Relaxed structures: Al2PAs

In Al2PAs, every Al atom was replaced by Ga or In. Each began in the structure of Al2PAs, and the atoms and the lattice relaxed within its symmetry.

Al2PAs (P-3m1), relaxed in r2SCAN (VASP):
{"group": "P-3m1", "cell": {"a": 3.663, "c": 23.375}, "sites": [["Al", "1a", 0, 0, 0], ["Al", "1b", 0, 0, 0.5], ["Al", "2c", 0, 0, 0.1209], ["Al", "2c", 0, 0, 0.242], ["Al", "2c", 0, 0, 0.3705], ["As", "2d", "1/3", "2/3", 0.3072], ["As", "2d", "1/3", "2/3", 0.5644], ["P", "2d", "1/3", "2/3", 0.0607], ["P", "2d", "1/3", "2/3", 0.8178]]}

Al2PAs (P-3m1), relaxed in PBEsol (VASP):
{"group": "P-3m1", "cell": {"a": 3.641, "c": 23.632}, "sites": [["Al", "1a", 0, 0, 0], ["Al", "1b", 0, 0, 0.5], ["Al", "2c", 0, 0, 0.1201], ["Al", "2c", 0, 0, 0.2405], ["Al", "2c", 0, 0, 0.3702], ["As", "2d", "1/3", "2/3", 0.3065], ["As", "2d", "1/3", "2/3", 0.5646], ["P", "2d", "1/3", "2/3", 0.0604], ["P", "2d", "1/3", "2/3", 0.8186]]}

Ga2PAs (P-3m1), unstable to distortion according to a learned potential, relaxed in r2SCAN (VASP):
{"group": "P-3m1", "cell": {"a": 3.663, "c": 24.855}, "sites": [["As", "2d", "1/3", "2/3", 0.3079], ["As", "2d", "1/3", "2/3", 0.5643], ["Ga", "1a", 0, 0, 0], ["Ga", "1b", 0, 0, 0.5], ["Ga", "2c", 0, 0, 0.1169], ["Ga", "2c", 0, 0, 0.2352], ["Ga", "2c", 0, 0, 0.3685], ["P", "2d", "1/3", "2/3", 0.0611], ["P", "2d", "1/3", "2/3", 0.8167]]}

Ga2PAs (P-3m1), unstable to distortion according to a learned potential, relaxed in PBEsol (VASP):
{"group": "P-3m1", "cell": {"a": 3.616, "c": 25.116}, "sites": [["As", "2d", "1/3", "2/3", 0.306], ["As", "2d", "1/3", "2/3", 0.5651], ["Ga", "1a", 0, 0, 0], ["Ga", "1b", 0, 0, 0.5], ["Ga", "2c", 0, 0, 0.1177], ["Ga", "2c", 0, 0, 0.2354], ["Ga", "2c", 0, 0, 0.3684], ["P", "2d", "1/3", "2/3", 0.0604], ["P", "2d", "1/3", "2/3", 0.8184]]}

In2PAs (P-3m1), relaxed in PBEsol (VASP):
{"group": "P-3m1", "cell": {"a": 3.884, "c": 26.724}, "sites": [["As", "2d", "1/3", "2/3", 0.3076], ["As", "2d", "1/3", "2/3", 0.5643], ["In", "1a", 0, 0, 0], ["In", "1b", 0, 0, 0.5], ["In", "2c", 0, 0, 0.1207], ["In", "2c", 0, 0, 0.2413], ["In", "2c", 0, 0, 0.3709], ["P", "2d", "1/3", "2/3", 0.0608], ["P", "2d", "1/3", "2/3", 0.8173]]}

Ga2PAs (P-3m1), held on the lattice of Al2PAs, relaxed in r2SCAN (VASP):
{"group": "P-3m1", "cell": {"a": 3.662, "c": 23.379}, "sites": [["As", "2d", "1/3", "2/3", 0.3075], ["As", "2d", "1/3", "2/3", 0.5643], ["Ga", "1a", 0, 0, 0], ["Ga", "1b", 0, 0, 0.5], ["Ga", "2c", 0, 0, 0.1193], ["Ga", "2c", 0, 0, 0.2393], ["Ga", "2c", 0, 0, 0.3698], ["P", "2d", "1/3", "2/3", 0.0609], ["P", "2d", "1/3", "2/3", 0.8172]]}

Ga2PAs (P-3m1), held on the lattice of Al2PAs, relaxed in PBEsol (VASP):
{"group": "P-3m1", "cell": {"a": 3.641, "c": 23.631}, "sites": [["As", "2d", "1/3", "2/3", 0.3067], ["As", "2d", "1/3", "2/3", 0.5646], ["Ga", "1a", 0, 0, 0], ["Ga", "1b", 0, 0, 0.5], ["Ga", "2c", 0, 0, 0.119], ["Ga", "2c", 0, 0, 0.2387], ["Ga", "2c", 0, 0, 0.3697], ["P", "2d", "1/3", "2/3", 0.0607], ["P", "2d", "1/3", "2/3", 0.818]]}
